Relaxed structures: Pd2Sn3

Biaxial strain was applied to Pd2Sn3 in the (10-10) plane. Positive strain is tensile. The atoms and the rest of the lattice relaxed, so that the only stress is the imposed one.

Pd2Sn3 (P63/mmc), relaxed in PBEsol:
{"group": "P6_3/mmc", "cell": {"a": 4.328, "c": 13.036}, "sites": [["Pd", "4f", "1/3", "2/3", 0.145], ["Sn", "2b", 0, 0, 0.25], ["Sn", "4f", "1/3", "2/3", 0.57]]}

Pd2Sn3 (P63/mmc), relaxed in r2SCAN+D3(BJ):
{"group": "P6_3/mmc", "cell": {"a": 4.325, "c": 13.06}, "sites": [["Pd", "4f", "1/3", "2/3", 0.1448], ["Sn", "2b", 0, 0, 0.25], ["Sn", "4f", "1/3", "2/3", 0.5695]]}

Pd2Sn3 (P63/mmc), relaxed in HSE06:
{"group": "P6_3/mmc", "cell": {"a": 4.34, "c": 13.114}, "sites": [["Pd", "4f", "1/3", "2/3", 0.1446], ["Sn", "2b", 0, 0, 0.25], ["Sn", "4f", "1/3", "2/3", 0.5693]]}

Pd2Sn3 (P63/mmc), -1.5% biaxial strain in the (10-10) plane, relaxed in r2SCAN:
{"group": "Cmcm", "cell": {"a": 4.285, "b": 7.672, "c": 12.93}, "sites": [["Pd", "8f", 0, 0.3349, 0.6442], ["Sn", "4c", 0, 0.0043, 0.75], ["Sn", "8f", 0, 0.3362, 0.0703]]}

Pd2Sn3 (P63/mmc), -1.5% biaxial strain in the (10-10) plane, relaxed in PBEsol:
{"group": "Cmcm", "cell": {"a": 4.263, "b": 7.635, "c": 12.84}, "sites": [["Pd", "8f", 0, 0.3349, 0.6445], ["Sn", "4c", 0, 0.004, 0.75], ["Sn", "8f", 0, 0.3362, 0.0708]]}

Pd2Sn3 (P63/mmc), -1.5% biaxial strain in the (10-10) plane, relaxed in r2SCAN+D3(BJ):
{"group": "Cmcm", "cell": {"a": 4.26, "b": 7.629, "c": 12.863}, "sites": [["Pd", "8f", 0, 0.3348, 0.6442], ["Sn", "4c", 0, 0.0044, 0.75], ["Sn", "8f", 0, 0.3363, 0.0703]]}

Pd2Sn3 (P63/mmc), -1.5% biaxial strain in the (10-10) plane, relaxed in HSE06:
{"group": "Cmcm", "cell": {"a": 4.275, "b": 7.65, "c": 12.916}, "sites": [["Pd", "8f", 0, 0.3347, 0.6441], ["Sn", "4c", 0, 0.0041, 0.75], ["Sn", "8f", 0, 0.3363, 0.0702]]}

Pd2Sn3 (P63/mmc), -3% biaxial strain in the (10-10) plane, relaxed in r2SCAN:
{"group": "Cmcm", "cell": {"a": 4.22, "b": 7.834, "c": 12.733}, "sites": [["Pd", "8f", 0, 0.3359, 0.6436], ["Sn", "4c", 0, 0.0085, 0.75], ["Sn", "8f", 0, 0.3397, 0.0712]]}

Pd2Sn3 (P63/mmc), -3% biaxial strain in the (10-10) plane, relaxed in PBEsol:
{"group": "Cmcm", "cell": {"a": 4.198, "b": 7.796, "c": 12.645}, "sites": [["Pd", "8f", 0, 0.3359, 0.6439], ["Sn", "4c", 0, 0.0079, 0.75], ["Sn", "8f", 0, 0.3397, 0.0717]]}

Pd2Sn3 (P63/mmc), -3% biaxial strain in the (10-10) plane, relaxed in r2SCAN+D3(BJ):
{"group": "Cmcm", "cell": {"a": 4.196, "b": 7.788, "c": 12.667}, "sites": [["Pd", "8f", 0, 0.3358, 0.6437], ["Sn", "4c", 0, 0.0088, 0.75], ["Sn", "8f", 0, 0.3399, 0.0712]]}

Pd2Sn3 (P63/mmc), -3% biaxial strain in the (10-10) plane, relaxed in HSE06:
{"group": "Cmcm", "cell": {"a": 4.21, "b": 7.81, "c": 12.72}, "sites": [["Pd", "8f", 0, 0.3358, 0.6435], ["Sn", "4c", 0, 0.0082, 0.75], ["Sn", "8f", 0, 0.3398, 0.0711]]}

Pd2Sn3 (P63/mmc), -4.5% biaxial strain in the (10-10) plane, relaxed in r2SCAN:
{"group": "Cmcm", "cell": {"a": 4.155, "b": 7.993, "c": 12.536}, "sites": [["Pd", "8f", 0, 0.3365, 0.6429], ["Sn", "4c", 0, 0.012, 0.75], ["Sn", "8f", 0, 0.3432, 0.0723]]}

Pd2Sn3 (P63/mmc), -4.5% biaxial strain in the (10-10) plane, relaxed in PBEsol:
{"group": "Cmcm", "cell": {"a": 4.133, "b": 7.955, "c": 12.449}, "sites": [["Pd", "8f", 0, 0.3364, 0.6431], ["Sn", "4c", 0, 0.011, 0.75], ["Sn", "8f", 0, 0.3432, 0.0728]]}

Pd2Sn3 (P63/mmc), -4.5% biaxial strain in the (10-10) plane, relaxed in r2SCAN+D3(BJ):
{"group": "Cmcm", "cell": {"a": 4.131, "b": 7.949, "c": 12.471}, "sites": [["Pd", "8f", 0, 0.3366, 0.643], ["Sn", "4c", 0, 0.0125, 0.75], ["Sn", "8f", 0, 0.3432, 0.0723]]}

Pd2Sn3 (P63/mmc), -4.5% biaxial strain in the (10-10) plane, relaxed in HSE06:
{"group": "Cmcm", "cell": {"a": 4.145, "b": 7.971, "c": 12.523}, "sites": [["Pd", "8f", 0, 0.3365, 0.6428], ["Sn", "4c", 0, 0.0117, 0.75], ["Sn", "8f", 0, 0.3432, 0.0722]]}

Pd2Sn3 (P63/mmc), -4.5% biaxial strain in the (10-10) plane, other dimensions held, relaxed in r2SCAN:
{"group": "Cmcm", "cell": {"a": 4.155, "b": 7.535, "c": 12.536}, "sites": [["Pd", "8f", 0, 0.335, 0.6441], ["Sn", "4c", 0, 0.0063, 0.75], ["Sn", "8f", 0, 0.338, 0.0706]]}

Pd2Sn3 (P63/mmc), -4.5% biaxial strain in the (10-10) plane, other dimensions held, relaxed in PBEsol:
{"group": "Cmcm", "cell": {"a": 4.133, "b": 7.497, "c": 12.449}, "sites": [["Pd", "8f", 0, 0.3349, 0.6443], ["Sn", "4c", 0, 0.0059, 0.75], ["Sn", "8f", 0, 0.338, 0.071]]}

Pd2Sn3 (P63/mmc), -4.5% biaxial strain in the (10-10) plane, other dimensions held, relaxed in r2SCAN+D3(BJ):
{"group": "Cmcm", "cell": {"a": 4.131, "b": 7.492, "c": 12.471}, "sites": [["Pd", "8f", 0, 0.335, 0.6441], ["Sn", "4c", 0, 0.0064, 0.75], ["Sn", "8f", 0, 0.338, 0.0706]]}

Pd2Sn3 (P63/mmc), -4.5% biaxial strain in the (10-10) plane, other dimensions held, relaxed in HSE06:
{"group": "Cmcm", "cell": {"a": 4.145, "b": 7.518, "c": 12.523}, "sites": [["Pd", "8f", 0, 0.335, 0.644], ["Sn", "4c", 0, 0.0062, 0.75], ["Sn", "8f", 0, 0.338, 0.0706]]}
